Relaxed structures: TlSbF6

In TlSbF6, every Sb atom was replaced by P, As or Bi. Each began in the structure of TlSbF6, and the atoms and the lattice relaxed within its symmetry.

TlSbF6 (R-3m), relaxed in r2SCAN (our DFT code):
{"group": "R-3m", "cell": {"a": 7.754, "c": 7.717}, "sites": [["F", "18h", 0.1053, 0.5527, 0.3117], ["Sb", "3b", 0, 0, 0.5], ["Tl", "3a", 0, 0, 0]]}

TlSbF6 (R-3m), relaxed in PBEsol (our DFT code):
{"group": "R-3m", "cell": {"a": 7.818, "c": 7.725}, "sites": [["F", "18h", 0.106, 0.553, 0.3127], ["Sb", "3b", 0, 0, 0.5], ["Tl", "3a", 0, 0, 0]]}

TlSbF6 (R-3m), relaxed in LDA (GPAW):
{"group": "R-3m", "cell": {"a": 7.485, "c": 7.378}, "sites": [["F", "18h", 0.0995, 0.5498, 0.3176], ["Sb", "3b", 0, 0, 0.5], ["Tl", "3a", 0, 0, 0]]}

TlSbF6 (R-3m), relaxed in MS0 (VASP):
{"group": "R-3m", "cell": {"a": 7.759, "c": 7.808}, "sites": [["F", "18h", 0.1044, 0.5522, 0.3108], ["Sb", "3b", 0, 0, 0.5], ["Tl", "3a", 0, 0, 0]]}

TlPF6 (R-3m), relaxed in r2SCAN (our DFT code):
{"group": "R-3m", "cell": {"a": 7.423, "c": 7.405}, "sites": [["F", "18h", 0.1025, 0.205, 0.6269], ["P", "3b", 0, 0, 0.5], ["Tl", "3a", 0, 0, 0]]}

TlPF6 (R-3m), relaxed in LDA (GPAW):
{"group": "R-3m", "cell": {"a": 7.182, "c": 7.126}, "sites": [["F", "18h", 0.1062, 0.2124, 0.6324], ["P", "3b", 0, 0, 0.5], ["Tl", "3a", 0, 0, 0]]}

TlPF6 (R-3m), relaxed in MS0 (VASP):
{"group": "R-3m", "cell": {"a": 7.425, "c": 7.479}, "sites": [["F", "18h", 0.103, 0.206, 0.6264], ["P", "3b", 0, 0, 0.5], ["Tl", "3a", 0, 0, 0]]}

TlAsF6 (R-3m), relaxed in r2SCAN (our DFT code):
{"group": "R-3m", "cell": {"a": 7.576, "c": 7.507}, "sites": [["As", "3b", 0, 0, 0.5], ["F", "18h", 0.1078, 0.2156, 0.6354], ["Tl", "3a", 0, 0, 0]]}

TlAsF6 (R-3m), relaxed in PBEsol (our DFT code):
{"group": "R-3m", "cell": {"a": 7.663, "c": 7.491}, "sites": [["As", "3b", 0, 0, 0.5], ["F", "18h", 0.1073, 0.2145, 0.6369], ["Tl", "3a", 0, 0, 0]]}

TlAsF6 (R-3m), relaxed in LDA (GPAW):
{"group": "R-3m", "cell": {"a": 7.333, "c": 7.211}, "sites": [["As", "3b", 0, 0, 0.5], ["F", "18h", 0.1095, 0.5547, 0.3089], ["Tl", "3a", 0, 0, 0]]}

TlAsF6 (R-3m), relaxed in MS0 (VASP):
{"group": "R-3m", "cell": {"a": 7.59, "c": 7.586}, "sites": [["As", "3b", 0, 0, 0.5], ["F", "18h", 0.1088, 0.2176, 0.6358], ["Tl", "3a", 0, 0, 0]]}

TlBiF6 (R-3m), relaxed in r2SCAN (our DFT code):
{"group": "R-3m", "cell": {"a": 7.839, "c": 7.811}, "sites": [["Bi", "3b", 0, 0, 0.5], ["F", "18h", 0.0963, 0.5482, 0.3205], ["Tl", "3a", 0, 0, 0]]}

TlBiF6 (R-3m), relaxed in PBEsol (our DFT code):
{"group": "R-3m", "cell": {"a": 7.878, "c": 7.835}, "sites": [["Bi", "3b", 0, 0, 0.5], ["F", "18h", 0.0966, 0.5483, 0.3211], ["Tl", "3a", 0, 0, 0]]}

TlBiF6 (R-3m), relaxed in LDA (GPAW):
{"group": "R-3m", "cell": {"a": 7.558, "c": 7.478}, "sites": [["Bi", "3b", 0, 0, 0.5], ["F", "18h", 0.0898, 0.5449, 0.3275], ["Tl", "3a", 0, 0, 0]]}

TlBiF6 (R-3m), relaxed in MS0 (VASP):
{"group": "R-3m", "cell": {"a": 7.851, "c": 7.919}, "sites": [["Bi", "3b", 0, 0, 0.5], ["F", "18h", 0.0944, 0.5472, 0.3203], ["Tl", "3a", 0, 0, 0]]}

TlAsF6 (R-3m), held on the lattice of TlSbF6, relaxed in r2SCAN (our DFT code):
{"group": "R-3m", "cell": {"a": 7.754, "c": 7.717}, "sites": [["As", "3b", 0, 0, 0.5], ["F", "18h", 0.1055, 0.211, 0.6318], ["Tl", "3a", 0, 0, 0]]}

TlAsF6 (R-3m), held on the lattice of TlSbF6, relaxed in PBEsol (our DFT code):
{"group": "R-3m", "cell": {"a": 7.818, "c": 7.725}, "sites": [["As", "3b", 0, 0, 0.5], ["F", "18h", 0.1052, 0.2104, 0.6329], ["Tl", "3a", 0, 0, 0]]}

TlAsF6 (R-3m), held on the lattice of TlSbF6, relaxed in LDA (GPAW):
{"group": "R-3m", "cell": {"a": 7.485, "c": 7.379}, "sites": [["As", "3b", 0, 0, 0.5], ["F", "18h", 0.1098, 0.2196, 0.6392], ["Tl", "3a", 0, 0, 0]]}

TlAsF6 (R-3m), held on the lattice of TlSbF6, relaxed in MS0 (VASP):
{"group": "R-3m", "cell": {"a": 7.759, "c": 7.81}, "sites": [["As", "3b", 0, 0, 0.5], ["F", "18h", 0.1066, 0.2132, 0.632], ["Tl", "3a", 0, 0, 0]]}
